Orthorhombic Ti3Zn2Al from first principles

This crystal was derived from Ti3Zn2Ga (Cmmm) by replacing Ga by Al.

The DFT code relaxed the cell in r2SCAN, with the DFT code's soft PAW datasets, plane waves to 500 eV, Gaussian smearing of 0.1 eV. A copy was also relaxed with the hybrid HSE06, PBEsol and the machine-learned potential MACE-MPA-0.

Computing times, on virtual CPUs of a shared AMD EPYC server
Method | k-points | One run
r2SCAN | 10×10×10 | 67 s on 1 CPU
PBEsol | 10×10×10 | 42 s on 1 CPU
r2SCAN+D3(BJ) | 10×10×10 | 56 s on 1 CPU
HSE06 | 8×8×8 | 64 s on 6 CPUs
MACE-MPA-0 | n/a | under 1 s on 1 CPU
PBEsol+DMFT (w2dynamics) | 10×10×10 | not given
One run is the wall time to compute the 6-atom cell from scratch, at fixed geometry with those k-points, plus any analysis of its bands, orbitals and charges, which differs between methods. DMFT's k-points and times are for primitive cells, which can have fewer atoms, and one run covers its bands and all the iterations of its loop.

HSE06 tends to make a metal's bands too wide and its moments too large, so a GGA is often nearer to measurement. The density of states is a broadened average over interpolated bands, and can be 20% or more from the value at the Fermi level itself.

The crystal is orthorhombic (Cmmm). Its primitive cell in fractional coordinates:
a, b, c = 6.299, 6.299, 3.901 Å; α, β, γ = 90°, 90°, 143.17°
Ti 0 0 0
Ti 0.6679 0.3321 0
Ti 0.3321 0.6679 0
Zn 0.8339 0.1661 0.5
Zn 0.1661 0.8339 0.5
Al 0.5 0.5 0.5

Property | r2SCAN | HSE06 | PBEsol | MACE-MPA-0
Formation energy (eV/atom) | −0.298 | −0.247 | −0.284 | −0.269
Volume per atom (Å³) | 15.46 | 15.62 | 15.12 | 15.75
Bulk modulus (GPa) | n/a | n/a | 121 | 122
Density of states at E_F (states/eV per atom) | 0.92 | 0.69 | 0.98 | n/a
Shear modulus (GPa) | n/a | n/a | 51 | 62
Debye temperature from elasticity (K) | n/a | n/a | 409 | 452
Highest phonon at Γ (cm⁻¹) | 337 | 322 | 339 | 306

It has no band gap in r2SCAN, and the states at the Fermi level are mainly Ti d. It has none in HSE06 either. Dynamical mean-field theory (PBEsol+DMFT in w2dynamics; U = 3.7 eV and J = 0.57 eV on Ti d) describes the paramagnet at 600 K. Such results depend on U and J. The paramagnet is a Fermi liquid. It has a mass enhancement of 1.5 and no large unscreened d moment.

At 0 K, r2SCAN finds no imaginary vibration at the zone centre.